Relaxed structures: HfO2

In HfO2, every Hf atom was replaced by Si, Ge, Sn or Ta. Each began in the structure of HfO2, and the atoms and the lattice relaxed within its symmetry.

SiO2 (P42/mnm), relaxed in LAK (VASP):
{"group": "P4_2/mnm", "cell": {"a": 4.199, "c": 2.673}, "sites": [["O", "4f", 0.1932, 0.8068, 0.5], ["Si", "2a", 0, 0, 0]]}

GeO2 (P42/mnm), relaxed in LAK (VASP):
{"group": "P4_2/mnm", "cell": {"a": 4.449, "c": 2.907}, "sites": [["Ge", "2a", 0, 0, 0], ["O", "4f", 0.1936, 0.8064, 0.5]]}

TaO2 (P42/mnm), unstable to distortion according to a learned potential, relaxed in LAK (VASP):
{"group": "P4_2/mnm", "cell": {"a": 5.0, "c": 2.885}, "sites": [["O", "4f", 0.2156, 0.7844, 0.5], ["Ta", "2a", 0, 0, 0]]}

TaO2 (P42/mnm), held on the lattice of HfO2, relaxed in r2SCAN (our DFT code):
{"group": "P4_2/mnm", "cell": {"a": 4.838, "c": 3.22}, "sites": [["O", "4f", 0.2009, 0.7991, 0.5], ["Ta", "2a", 0, 0, 0]]}

TaO2 (P42/mnm), held on the lattice of HfO2, relaxed in PBEsol (GPAW):
{"group": "P4_2/mnm", "cell": {"a": 4.839, "c": 3.215}, "sites": [["O", "4f", 0.1997, 0.8003, 0.5], ["Ta", "2a", 0, 0, 0]]}

TaO2 (P42/mnm), held on the lattice of HfO2, relaxed in PBE (VASP):
{"group": "P4_2/mnm", "cell": {"a": 4.86, "c": 3.224}, "sites": [["O", "4f", 0.2005, 0.7995, 0.5], ["Ta", "2a", 0, 0, 0]]}

TaO2 (P42/mnm), held on the lattice of HfO2, relaxed in LAK (VASP):
{"group": "P4_2/mnm", "cell": {"a": 4.845, "c": 3.226}, "sites": [["O", "4f", 0.2015, 0.7985, 0.5], ["Ta", "2a", 0, 0, 0]]}
